Relaxed structures: TiVSi4

Films of TiVSi4 with (010) faces were cut to different thicknesses. Each has the bulk's composition, and bare surfaces. Indices refer to the conventional cell of the ordered crystal (Amm2). The in-plane lattice was held at the bulk's, and all atoms relaxed.

The (010) surface of TiVSi4 (Amm2), 3.5 Å film, relaxed in PBE (VASP):
12
Lattice="3.5684 0 0 0 13.2354 0 0 0 14.7422" pbc="T T F"
Si 1.784 12.544 5.876
Si 0 0.979 6.046
Si 0 9.58 6.485
Si 1.784 3.573 6.825
Ti 1.784 7.688 6.808
V 0 5.342 7.277
V 0 11.96 7.465
Ti 1.784 1.071 7.934
Si 1.784 10.191 7.917
Si 0 2.963 8.257
Si 0 7.597 8.696
Si 1.784 5.926 8.867

The (010) surface of TiVSi4 (Amm2), 5.2 Å film, relaxed in PBE (VASP):
18
Lattice="3.5684 0 0 0 13.2354 0 0 0 16.4845" pbc="T T F"
Si 0 0.709 6.321
Si 1.784 12.33 6.383
Si 1.784 3.382 6.504
Si 0 10.042 6.477
Ti 1.784 8.021 6.563
V 0 5.221 6.737
Ti 1.784 1.228 8.242
Si 0 3.225 8.242
Si 1.784 5.823 8.242
Si 0 7.486 8.242
Si 1.784 10.045 8.242
V 0 11.903 8.242
V 0 5.221 9.748
Ti 1.784 8.021 9.921
Si 1.784 3.382 9.981
Si 0 10.042 10.007
Si 1.784 12.33 10.101
Si 0 0.709 10.164

The (010) surface of TiVSi4 (Amm2), 7.0 Å film, relaxed in PBE (VASP):
24
Lattice="3.5684 0 0 0 13.2354 0 0 0 18.2267" pbc="T T F"
Si 0 0.577 6.285
Si 1.784 12.243 6.33
Si 1.784 3.527 6.436
Si 0 9.994 6.539
Ti 1.784 7.981 6.629
V 0 5.337 6.738
Ti 1.784 1.314 8.131
Si 0 3.322 8.136
Si 1.784 5.805 8.288
Si 0 7.448 8.309
Si 1.784 9.985 8.27
V 0 11.88 8.306
Si 0 0.83 9.918
V 0 5.262 9.921
Si 1.784 12.422 9.939
Si 1.784 3.368 9.956
Ti 1.784 7.932 10.096
Si 0 9.94 10.091
V 0 11.955 11.489
Ti 1.784 1.364 11.597
Si 0 3.376 11.688
Si 1.784 10.144 11.79
Si 1.784 5.625 11.896
Si 0 7.194 11.942
